Relaxed structures: Pb2GaNbO6

In Pb2GaNbO6, every Pb atom was replaced by Cd or Sn. Each began in the structure of Pb2GaNbO6, and the atoms and the lattice relaxed within its symmetry.

Cd2GaNbO6 (P4/mmm), held on the lattice of Pb2GaNbO6, relaxed in PBE (VASP):
{"group": "P4/mmm", "cell": {"a": 4.017, "c": 8.054}, "sites": [["Cd", "2g", 0, 0, 0.1986], ["Ga", "1c", 0.5, 0.5, 0], ["Nb", "1d", 0.5, 0.5, 0.5], ["O", "2e", 0, 0.5, 0.5], ["O", "2f", 0, 0.5, 0], ["O", "2h", 0.5, 0.5, 0.252]]}
